Cubic Co3NiTi4 from first principles

Co3NiTi4 was built from CoFe (Pm-3m) by replacing 25% of the Co by Ni in an ordered pattern, then replacing Fe by Ti.

The DFT code relaxed the cell in PBE, with the DFT code's soft PAW datasets, plane waves to 420 eV, Gaussian smearing of 0.1 eV. A copy was also relaxed with the machine-learned potential PET-OMat-S.

Computing times, on virtual CPUs of a shared Intel Xeon (Granite Rapids) server
Method | k-points | One run
PBE | 10×10×10 | 2.4 min on 2 CPUs
PET-OMat-S | n/a | under 1 s on 1 CPU
One run is the wall time to compute the 8-atom cell from scratch, at fixed geometry with those k-points, plus any analysis of its bands, orbitals and charges, which differs between methods.

The density of states is a broadened average over interpolated bands, and can be 20% or more from the value at the Fermi level itself. Bulk Co3NiTi4 was computed with parallel spins. At its relaxed geometry under PBE, the lower of two antiparallel starts ends about 15 meV per magnetic atom higher, and no other order was tried.

Property | PBE | PET-OMat-S
Formation energy (eV/atom) | −0.383 | −0.374
Spin moment per atom (μB) | 0.27 | n/a
Volume per atom (Å³) | 13.36 | 13.29
Bulk modulus (GPa) | n/a | 151
Density of states at E_F (states/eV per atom) | 1.12 | n/a

It has no band gap in PBE, and the states at the Fermi level are mainly Ti d and Co d.

At 0 K, PET-OMat-S finds a vibration that is very soft or unstable.

The crystal is cubic (Im-3m). Its primitive cell in extended XYZ format, in Å:
8
Lattice="-2.9896 4.2279 0 2.9896 0 4.2279 2.9896 0 -4.2279" pbc="T T T"
Ti 0 0 0
Ti 0 2.114 -2.114
Ti 2.99 0 0
Ti 0 2.114 2.114
Ni 1.495 2.114 0
Co 1.495 0 2.114
Co -1.495 2.114 0
Co 1.495 0 -2.114